Computed properties of YCoBi2 (P4/nmm)

YCoBi2 was derived from LaCoSb2 (P4/nmm) by replacing Sb by Bi, then replacing La by Y.

How was it computed?
PBEsol: plane-wave DFT (VASP), gave the structure
MACE-MPA-0: machine-learned potential, relaxed for itself
r2SCAN: meta-GGA DFT (GPAW), at the PBEsol geometry
EV93: DFT with a GGA for band gaps (VASP), at the PBEsol geometry

Computing times, on virtual CPUs of a shared Intel Xeon server
Method | k-points | One run
PBEsol (VASP) | 9×9×4 | not given
EV93 (VASP) | 9×9×4 | not given
r2SCAN (GPAW) | 9×9×4 | 9.8 min on 8 CPUs
MACE-MPA-0 | n/a | under 1 s on 1 CPU
PBEsol+DMFT (w2dynamics) | 8×8×4 | not given
One run is the wall time to compute the 8-atom cell from scratch, at fixed geometry with those k-points, plus any analysis of its bands, orbitals and charges, which differs between methods. DMFT's k-points and times are for primitive cells, which can have fewer atoms, and one run covers its bands and all the iterations of its loop.

EV93 is Engel and Vosko's GGA, whose exchange was fitted to atoms' potentials and not to energies. The density of states is a broadened average over interpolated bands, and can be 20% or more from the value at the Fermi level itself. Bulk YCoBi2 (YCoBi2) was computed with parallel spins. At its relaxed geometry under PBEsol, one antiparallel start ends about 45 meV per magnetic atom higher, and no other order was tried.

Where are the atoms?
The crystal is tetragonal (P4/nmm). Its primitive cell in fractional coordinates:
a, b, c = 4.456, 4.456, 9.291 Å; α, β, γ = 90°, 90°, 90°
Co 0 0 0
Co 0.5 0.5 0
Bi 0 0 0.5
Bi 0.5 0.5 0.5
Bi 0.5 0 0.8489
Bi 0 0.5 0.1511
Y 0.5 0 0.223
Y 0 0.5 0.777

What does the calculation predict?
Property | Method and value
Formation energy (eV/atom) | PBEsol gives −0.408, MACE-MPA-0 gives −0.336
Spin moment per atom (μB) | PBEsol gives 0.22, r2SCAN gives 0.30, EV93 gives 0.24
Volume per atom (Å³) | PBEsol gives 23.06, MACE-MPA-0 gives 23.86
Bulk modulus (GPa) | MACE-MPA-0 gives 66
Density of states within 0.4 eV of E_F (states/eV per atom) | PBEsol gives 0.62, r2SCAN gives 0.52, EV93 gives 0.57

It has no band gap in PBEsol. Dynamical mean-field theory (PBEsol+DMFT in w2dynamics; U = 7.3 eV and J = 0.88 eV on Co d) describes the paramagnet at 600 K. Such results depend on U and J. The paramagnet is a metal whose quasiparticles are damped, so its mass enhancement is rough. It has a mass enhancement of 2.3 and unscreened d moments of up to 0.7 μB.

What is known of its stability?
At 0 K, MACE-MPA-0 finds no imaginary vibration in a supercell of 32 atoms.